Relaxed structures: TiAl

In TiAl, every Ti atom was replaced by Mo or W. Each began in the structure of TiAl, and the atoms and the lattice relaxed within its symmetry.

TiAl (P4/mmm), relaxed in rMS-RPBEl (VASP):
{"group": "P4/mmm", "cell": {"a": 2.83, "c": 4.08}, "sites": [["Al", "1d", 0.5, 0.5, 0.5], ["Ti", "1a", 0, 0, 0]]}

MoAl (P4/mmm), unstable to distortion according to a learned potential, relaxed in r2SCAN (our DFT code):
{"group": "P4/mmm", "cell": {"a": 2.698, "c": 4.168}, "sites": [["Al", "1d", 0.5, 0.5, 0.5], ["Mo", "1a", 0, 0, 0]]}

MoAl (P4/mmm), unstable to distortion according to a learned potential, relaxed in PBEsol (our DFT code):
{"group": "P4/mmm", "cell": {"a": 2.689, "c": 4.144}, "sites": [["Al", "1d", 0.5, 0.5, 0.5], ["Mo", "1a", 0, 0, 0]]}

MoAl (P4/mmm), unstable to distortion according to a learned potential, relaxed in SCAN (VASP):
{"group": "P4/mmm", "cell": {"a": 2.694, "c": 4.149}, "sites": [["Al", "1d", 0.5, 0.5, 0.5], ["Mo", "1a", 0, 0, 0]]}

MoAl (P4/mmm), unstable to distortion according to a learned potential, relaxed in rMS-RPBEl (VASP):
{"group": "P4/mmm", "cell": {"a": 2.705, "c": 4.179}, "sites": [["Al", "1d", 0.5, 0.5, 0.5], ["Mo", "1a", 0, 0, 0]]}

MoAl (P4/mmm), unstable to distortion according to a learned potential, relaxed in HSE06 (our DFT code):
{"group": "P4/mmm", "cell": {"a": 2.693, "c": 4.159}, "sites": [["Al", "1d", 0.5, 0.5, 0.5], ["Mo", "1a", 0, 0, 0]]}

MoAl (P4/mmm), unstable to distortion according to a learned potential, relaxed in HSEsol (our DFT code):
{"group": "P4/mmm", "cell": {"a": 2.677, "c": 4.14}, "sites": [["Al", "1d", 0.5, 0.5, 0.5], ["Mo", "1a", 0, 0, 0]]}

MoAl (P4/mmm), unstable to distortion according to a learned potential, relaxed in AM05 (SIESTA):
{"group": "P4/mmm", "cell": {"a": 2.688, "c": 4.157}, "sites": [["Al", "1d", 0.5, 0.5, 0.5], ["Mo", "1a", 0, 0, 0]]}

WAl (P4/mmm), unstable to distortion according to a learned potential, relaxed in r2SCAN (our DFT code):
{"group": "P4/mmm", "cell": {"a": 2.702, "c": 4.181}, "sites": [["Al", "1d", 0.5, 0.5, 0.5], ["W", "1a", 0, 0, 0]]}

WAl (P4/mmm), unstable to distortion according to a learned potential, relaxed in PBEsol (our DFT code):
{"group": "P4/mmm", "cell": {"a": 2.696, "c": 4.165}, "sites": [["Al", "1d", 0.5, 0.5, 0.5], ["W", "1a", 0, 0, 0]]}

WAl (P4/mmm), unstable to distortion according to a learned potential, relaxed in LDA (GPAW):
{"group": "P4/mmm", "cell": {"a": 2.676, "c": 4.136}, "sites": [["Al", "1d", 0.5, 0.5, 0.5], ["W", "1a", 0, 0, 0]]}

WAl (P4/mmm), unstable to distortion according to a learned potential, relaxed in SCAN (VASP):
{"group": "P4/mmm", "cell": {"a": 2.688, "c": 4.162}, "sites": [["Al", "1d", 0.5, 0.5, 0.5], ["W", "1a", 0, 0, 0]]}

WAl (P4/mmm), unstable to distortion according to a learned potential, relaxed in rMS-RPBEl (VASP):
{"group": "P4/mmm", "cell": {"a": 2.708, "c": 4.183}, "sites": [["Al", "1d", 0.5, 0.5, 0.5], ["W", "1a", 0, 0, 0]]}

WAl (P4/mmm), unstable to distortion according to a learned potential, relaxed in HSE06 (our DFT code):
{"group": "P4/mmm", "cell": {"a": 2.702, "c": 4.179}, "sites": [["Al", "1d", 0.5, 0.5, 0.5], ["W", "1a", 0, 0, 0]]}

WAl (P4/mmm), unstable to distortion according to a learned potential, relaxed in HSEsol (our DFT code):
{"group": "P4/mmm", "cell": {"a": 2.687, "c": 4.159}, "sites": [["Al", "1d", 0.5, 0.5, 0.5], ["W", "1a", 0, 0, 0]]}

WAl (P4/mmm), unstable to distortion according to a learned potential, relaxed in AM05 (SIESTA):
{"group": "P4/mmm", "cell": {"a": 2.696, "c": 4.173}, "sites": [["Al", "1d", 0.5, 0.5, 0.5], ["W", "1a", 0, 0, 0]]}

WAl (P4/mmm), held on the lattice of TiAl, relaxed in r2SCAN (our DFT code):
{"group": "P4/mmm", "cell": {"a": 2.814, "c": 4.054}, "sites": [["Al", "1d", 0.5, 0.5, 0.5], ["W", "1a", 0, 0, 0]]}

WAl (P4/mmm), held on the lattice of TiAl, relaxed in PBEsol (our DFT code):
{"group": "P4/mmm", "cell": {"a": 2.798, "c": 4.031}, "sites": [["Al", "1d", 0.5, 0.5, 0.5], ["W", "1a", 0, 0, 0]]}

WAl (P4/mmm), held on the lattice of TiAl, relaxed in SCAN (VASP):
{"group": "P4/mmm", "cell": {"a": 2.813, "c": 4.05}, "sites": [["Al", "1d", 0.5, 0.5, 0.5], ["W", "1a", 0, 0, 0]]}

WAl (P4/mmm), held on the lattice of TiAl, relaxed in rMS-RPBEl (VASP):
{"group": "P4/mmm", "cell": {"a": 2.83, "c": 4.079}, "sites": [["Al", "1d", 0.5, 0.5, 0.5], ["W", "1a", 0, 0, 0]]}

WAl (P4/mmm), held on the lattice of TiAl, relaxed in HSE06 (our DFT code):
{"group": "P4/mmm", "cell": {"a": 2.803, "c": 4.078}, "sites": [["Al", "1d", 0.5, 0.5, 0.5], ["W", "1a", 0, 0, 0]]}

WAl (P4/mmm), held on the lattice of TiAl, relaxed in HSEsol (our DFT code):
{"group": "P4/mmm", "cell": {"a": 2.784, "c": 4.049}, "sites": [["Al", "1d", 0.5, 0.5, 0.5], ["W", "1a", 0, 0, 0]]}

WAl (P4/mmm), held on the lattice of TiAl, relaxed in AM05 (SIESTA):
{"group": "P4/mmm", "cell": {"a": 2.798, "c": 4.046}, "sites": [["Al", "1d", 0.5, 0.5, 0.5], ["W", "1a", 0, 0, 0]]}
